Relaxed structures: CuCoNiS4

One point defect at a time was put into CuCoNiS4: Co-on-Ni antisite; Cu-on-Ni antisite. The perfect cell has 28 atoms. Its lattice was held, and the atoms relaxed.

CuCoNiS4 (Imma), relaxed in r2SCAN+rVV10:
{"group": "Imma", "cell": {"a": 6.648, "b": 6.722, "c": 9.425}, "sites": [["Co", "4c", 0.25, 0.25, 0.25], ["Cu", "4e", 0, 0.25, 0.6276], ["Ni", "4a", 0, 0, 0], ["S", "8h", 0, 0.0263, 0.2398], ["S", "8i", 0.2278, 0.25, 0.0129]]}

A neutral Co-on-Ni antisite in CuCoNiS4 (Imma), 28-atom cell, relaxed in r2SCAN:
{"group": "P2/m", "cell": {"a": 6.745, "b": 6.675, "c": 9.459, "beta": 90.0}, "sites": [["Co", "1d", 0.5, 0, 0], ["Co", "4o", 0.2504, 0.2503, 0.2496], ["Cu", "2m", 0.2498, 0, 0.6272], ["Cu", "2n", 0.2486, 0.5, 0.8727], ["Ni", "1a", 0, 0, 0], ["Ni", "1f", 0, 0.5, 0.5], ["Ni", "1h", 0.5, 0.5, 0.5], ["S", "2m", 0.0274, 0, 0.2388], ["S", "2m", 0.4746, 0, 0.2377], ["S", "2n", 0.0267, 0.5, 0.2601], ["S", "2n", 0.474, 0.5, 0.2594], ["S", "4o", 0.2498, 0.2727, 0.4866], ["S", "4o", 0.2524, 0.2257, 0.0125]]}

A neutral Co-on-Ni antisite in CuCoNiS4 (Imma), 28-atom cell, relaxed in PBEsol:
{"group": "P2/m", "cell": {"a": 6.672, "b": 6.609, "c": 9.37, "beta": 90.0}, "sites": [["Co", "1d", 0.5, 0, 0], ["Co", "4o", 0.2503, 0.2504, 0.2496], ["Cu", "2m", 0.2498, 0, 0.627], ["Cu", "2n", 0.249, 0.5, 0.8733], ["Ni", "1a", 0, 0, 0], ["Ni", "1f", 0, 0.5, 0.5], ["Ni", "1h", 0.5, 0.5, 0.5], ["S", "2m", 0.0288, 0, 0.2388], ["S", "2m", 0.4734, 0, 0.2367], ["S", "2n", 0.0282, 0.5, 0.26], ["S", "2n", 0.4726, 0.5, 0.2595], ["S", "4o", 0.25, 0.273, 0.4857], ["S", "4o", 0.2532, 0.2247, 0.0134]]}

A neutral Co-on-Ni antisite in CuCoNiS4 (Imma), 28-atom cell, relaxed in r2SCAN+rVV10:
{"group": "P2/m", "cell": {"a": 6.722, "b": 6.648, "c": 9.425, "beta": 90.0}, "sites": [["Co", "1d", 0.5, 0, 0], ["Co", "4o", 0.2505, 0.2503, 0.2497], ["Cu", "2m", 0.2496, 0, 0.6273], ["Cu", "2n", 0.2484, 0.5, 0.8725], ["Ni", "1a", 0, 0, 0], ["Ni", "1f", 0, 0.5, 0.5], ["Ni", "1h", 0.5, 0.5, 0.5], ["S", "2m", 0.027, 0, 0.239], ["S", "2m", 0.4751, 0, 0.2378], ["S", "2n", 0.0265, 0.5, 0.26], ["S", "2n", 0.4746, 0.5, 0.2593], ["S", "4o", 0.2498, 0.2722, 0.4868], ["S", "4o", 0.2523, 0.2261, 0.0123]]}

A neutral Cu-on-Ni antisite in CuCoNiS4 (Imma), 28-atom cell, relaxed in r2SCAN:
{"group": "P2/m", "cell": {"a": 6.745, "b": 6.675, "c": 9.459, "beta": 90.0}, "sites": [["Co", "4o", 0.2484, 0.2503, 0.2513], ["Cu", "1d", 0.5, 0, 0], ["Cu", "2m", 0.2508, 0, 0.6265], ["Cu", "2n", 0.2482, 0.5, 0.8733], ["Ni", "1a", 0, 0, 0], ["Ni", "1f", 0, 0.5, 0.5], ["Ni", "1h", 0.5, 0.5, 0.5], ["S", "2m", 0.0256, 0, 0.2402], ["S", "2m", 0.4703, 0, 0.2472], ["S", "2n", 0.0256, 0.5, 0.2618], ["S", "2n", 0.473, 0.5, 0.2605], ["S", "4o", 0.243, 0.2329, 0.0148], ["S", "4o", 0.2492, 0.2736, 0.4877]]}

A neutral Cu-on-Ni antisite in CuCoNiS4 (Imma), 28-atom cell, relaxed in PBEsol:
{"group": "P2/m", "cell": {"a": 6.672, "b": 6.609, "c": 9.37, "beta": 90.0}, "sites": [["Co", "4o", 0.2487, 0.2502, 0.2513], ["Cu", "1d", 0.5, 0, 0], ["Cu", "2m", 0.2499, 0, 0.6252], ["Cu", "2n", 0.2486, 0.5, 0.8734], ["Ni", "1a", 0, 0, 0], ["Ni", "1f", 0, 0.5, 0.5], ["Ni", "1h", 0.5, 0.5, 0.5], ["S", "2m", 0.0273, 0, 0.2404], ["S", "2m", 0.4695, 0, 0.2483], ["S", "2n", 0.0271, 0.5, 0.2616], ["S", "2n", 0.4717, 0.5, 0.2605], ["S", "4o", 0.2434, 0.2323, 0.0157], ["S", "4o", 0.2491, 0.2742, 0.4867]]}

A neutral Cu-on-Ni antisite in CuCoNiS4 (Imma), 28-atom cell, relaxed in r2SCAN+rVV10:
{"group": "P2/m", "cell": {"a": 6.722, "b": 6.648, "c": 9.425, "beta": 90.0}, "sites": [["Co", "4o", 0.2483, 0.2503, 0.2513], ["Cu", "1d", 0.5, 0, 0], ["Cu", "2m", 0.2509, 0, 0.6267], ["Cu", "2n", 0.2486, 0.5, 0.8728], ["Ni", "1a", 0, 0, 0], ["Ni", "1f", 0, 0.5, 0.5], ["Ni", "1h", 0.5, 0.5, 0.5], ["S", "2m", 0.0251, 0, 0.2403], ["S", "2m", 0.4706, 0, 0.2473], ["S", "2n", 0.0251, 0.5, 0.2616], ["S", "2n", 0.4732, 0.5, 0.2604], ["S", "4o", 0.2432, 0.2333, 0.0145], ["S", "4o", 0.2492, 0.2731, 0.4879]]}
